Relaxed structures: NbSiC2

The amount of Ga in NbSiC2 was varied, by putting it in place of one Si atom in cells of 32 and 16 atoms. In each cell the atoms and the lattice relaxed.

Ga substituting for Si in NbSiC2 (P63mc), 12.5% Ga, relaxed in PBE (VASP):
{"group": "P3m1", "cell": {"a": 6.503, "c": 10.99}, "sites": [["C", "1a", 0, 0, 0.7487], ["C", "1b", "1/3", "2/3", 0.2622], ["C", "1c", "2/3", "1/3", 0.4859], ["C", "1c", "2/3", "1/3", 0.9873], ["C", "3d", 0.1669, 0.3339, 0.4847], ["C", "3d", 0.1753, 0.3505, 0.9921], ["C", "3d", 0.3343, 0.1672, 0.2614], ["C", "3d", 0.5003, 0.0006, 0.7642], ["Ga", "1a", 0, 0, 0.9441], ["Nb", "1c", "2/3", "1/3", 0.1856], ["Nb", "1c", "2/3", "1/3", 0.6879], ["Nb", "3d", 0.1673, 0.3347, 0.1859], ["Nb", "3d", 0.1685, 0.337, 0.6852], ["Si", "1b", "1/3", "2/3", 0.44], ["Si", "3d", 0.0027, 0.5014, 0.9425], ["Si", "3d", 0.3339, 0.167, 0.4395]]}

Ga substituting for Si in NbSiC2 (P63mc), 25% Ga, relaxed in PBE (VASP) (doubtful):
16
Lattice="1.6393 0 2.8394 1.6393 0 -2.8394 0 21.8922 0" pbc="T T T"
C 1.639 2.84 -0.946
Si 1.639 4.785 -0.946
C 1.639 13.824 -0.946
Si 1.639 15.759 -0.946
Nb 0 2.02 0
C 0 5.291 0
Nb 0 7.493 0
C 0 11.015 0
Nb 0 13.01 0
C 0 16.266 0
Nb 0 18.462 0
C 0 21.709 0
C 1.639 8.244 0.946
Ga 1.639 10.394 0.946
C 1.639 19.266 0.946
Si 1.639 21.222 0.946
